Trigonal VZrSnSe6 from first principles

This crystal was derived from HfZrSnSe6 (R3; itself made from HfSe2 by substitution) by replacing Hf by V.

Method
Structure relaxed by r2SCAN+rVV10 in our DFT code. Also run on that structure: RPA@r2SCAN (VASP). Relaxed separately: rVV10 (our DFT code) and BEEF-vdW (VASP).

Computing times, on virtual CPUs of a shared AMD EPYC server
Method | k-points | One run
r2SCAN+rVV10 (our DFT code) | 5×5×5 | 86 s on 1 CPU
rVV10 (our DFT code) | 5×5×5 | 52 s on 1 CPU
BEEF-vdW (VASP) | 5×5×5 | not given
r2SCAN (our DFT code) | 5×5×5 | 55 s on 1 CPU
RPA@r2SCAN (VASP) | n/a | not given
PBEsol+DMFT (w2dynamics) | 6×6×6 | not given
One run is the wall time to compute the 9-atom cell from scratch, at fixed geometry with those k-points, plus any analysis of its bands, orbitals and charges, which differs between methods. The RPA's time for a cell covers about twenty starts of its program, on the primitive cell and several k-meshes, which count as one run. DMFT's k-points and times are for primitive cells, which can have fewer atoms, and one run covers its bands and all the iterations of its loop.

The RPA's numerical error is about 5 meV per atom in a crystal with a clear gap and 15 in one without, or at times three times that, so it doesn't resolve smaller differences. BEEF-vdW is a GGA with nonlocal correlation for dispersion forces, fitted with surface chemistry in mind.

Structure
{"space_group": "R3 (No. 146, hexagonal axes)", "abc_angstrom": [6.487, 6.487, 18.017], "angles": [90, 90, 120], "sites": [["Se", "9b", 0.3598, 0.0306, 0.249], ["Se", "9b", 0.3104, 0.3169, 0.084], ["Zr", "3a", 0, 0, 0.3272], ["Sn", "3a", 0, 0, 0.6626], ["V", "3a", 0, 0, 0.0109]]}

Zr has 6 Se at 2.65 to 2.73 Å; V has 6 Se at 2.42 to 2.62 Å; Sn has 6 Se at 2.70 to 2.76 Å.

Properties
Property | Method and value
Formation energy (eV/atom) | r2SCAN+rVV10 gives −0.845, rVV10 gives −0.681, RPA@r2SCAN gives −0.805, BEEF-vdW gives −0.694
Volume per atom (Å³) | r2SCAN+rVV10 gives 24.32, rVV10 gives 25.11, BEEF-vdW gives 26.85
Bulk modulus (GPa) | rVV10 gives 34
Shear modulus (GPa) | rVV10 gives 16
Highest TO phonon at Γ (cm⁻¹) | r2SCAN+rVV10 gives 265, rVV10 gives 252

It has no band gap in r2SCAN+rVV10. Dynamical mean-field theory (PBEsol+DMFT in w2dynamics; U = 4.9 eV and J = 0.64 eV on V d; a static U of 3 eV on Se p) describes the paramagnet at 600 K. Such results depend on U and J, and some true Mott insulators stay metals. The paramagnet is a Fermi liquid. It has a mass enhancement of 1.5 and no large unscreened d moment.

Stability
At 0 K, r2SCAN+rVV10 finds no imaginary vibration at the zone centre.